Relaxed structures: BiSb3Te6

Biaxial strain was applied to BiSb3Te6 in the (100) plane. Positive strain is tensile. Indices refer to the conventional cell of the ordered crystal (Cm). The atoms and the rest of the lattice relaxed, so that the only stress is the imposed one.

BiSb3Te6 (Cm), relaxed in PBE+D3(BJ) (VASP):
{"group": "Cm", "cell": {"a": 15.247, "b": 4.258, "c": 9.673, "beta": 94.38}, "sites": [["Bi", "2a", 0.2738, 0.5, 0.7994], ["Sb", "2a", 0.0237, 0, 0.7909], ["Sb", "2a", 0.2281, 0, 0.1963], ["Sb", "2a", 0.4792, 0.5, 0.2121], ["Te", "2a", 0.0716, 0.5, 0.3722], ["Te", "2a", 0.1326, 0.5, 0.9968], ["Te", "2a", 0.1706, 0, 0.6207], ["Te", "2a", 0.3261, 0.5, 0.3711], ["Te", "2a", 0.3664, 0, 0.0098], ["Te", "2a", 0.4279, 0, 0.6309]]}

BiSb3Te6 (Cm), +1% biaxial strain in the (100) plane, relaxed in PBE+D3(BJ) (VASP):
{"group": "Cm", "cell": {"a": 15.099, "b": 4.301, "c": 9.767, "beta": 95.1}, "sites": [["Bi", "2a", 0.2739, 0.5, 0.8026], ["Sb", "2a", 0.0222, 0, 0.7888], ["Sb", "2a", 0.2281, 0, 0.193], ["Sb", "2a", 0.481, 0.5, 0.2142], ["Te", "2a", 0.073, 0.5, 0.3741], ["Te", "2a", 0.1312, 0.5, 0.9949], ["Te", "2a", 0.171, 0, 0.6241], ["Te", "2a", 0.3256, 0.5, 0.3673], ["Te", "2a", 0.3678, 0, 0.0115], ["Te", "2a", 0.4264, 0, 0.6294]]}

BiSb3Te6 (Cm), +2% biaxial strain in the (100) plane, relaxed in PBE+D3(BJ) (VASP):
{"group": "Cm", "cell": {"a": 14.956, "b": 4.344, "c": 9.864, "beta": 95.9}, "sites": [["Bi", "2a", 0.274, 0.5, 0.8061], ["Sb", "2a", 0.0203, 0, 0.7864], ["Sb", "2a", 0.2279, 0, 0.1894], ["Sb", "2a", 0.4831, 0.5, 0.2167], ["Te", "2a", 0.0747, 0.5, 0.3764], ["Te", "2a", 0.1297, 0.5, 0.9927], ["Te", "2a", 0.1714, 0, 0.6279], ["Te", "2a", 0.3252, 0.5, 0.3634], ["Te", "2a", 0.3693, 0, 0.0136], ["Te", "2a", 0.4245, 0, 0.6273]]}

BiSb3Te6 (Cm), +3% biaxial strain in the (100) plane, relaxed in PBE+D3(BJ) (VASP):
{"group": "Cm", "cell": {"a": 14.814, "b": 4.386, "c": 9.961, "beta": 96.72}, "sites": [["Bi", "2a", 0.2742, 0.5, 0.8097], ["Sb", "2a", 0.0181, 0, 0.7838], ["Sb", "2a", 0.2276, 0, 0.186], ["Sb", "2a", 0.4854, 0.5, 0.2191], ["Te", "2a", 0.0765, 0.5, 0.3791], ["Te", "2a", 0.1281, 0.5, 0.9903], ["Te", "2a", 0.1719, 0, 0.6319], ["Te", "2a", 0.3248, 0.5, 0.3594], ["Te", "2a", 0.3709, 0, 0.016], ["Te", "2a", 0.4226, 0, 0.6247]]}

BiSb3Te6 (Cm), +3% biaxial strain in the (100) plane, other dimensions held, relaxed in PBE+D3(BJ) (VASP):
{"group": "Cm", "cell": {"a": 15.25, "b": 4.386, "c": 9.96, "beta": 94.52}, "sites": [["Bi", "2a", 0.2728, 0.5, 0.8057], ["Sb", "2a", 0.0242, 0, 0.7903], ["Sb", "2a", 0.2289, 0, 0.189], ["Sb", "2a", 0.4794, 0.5, 0.2136], ["Te", "2a", 0.0688, 0.5, 0.3676], ["Te", "2a", 0.1326, 0.5, 0.9971], ["Te", "2a", 0.1731, 0, 0.63], ["Te", "2a", 0.3233, 0.5, 0.3602], ["Te", "2a", 0.3665, 0, 0.0082], ["Te", "2a", 0.4306, 0, 0.6383]]}
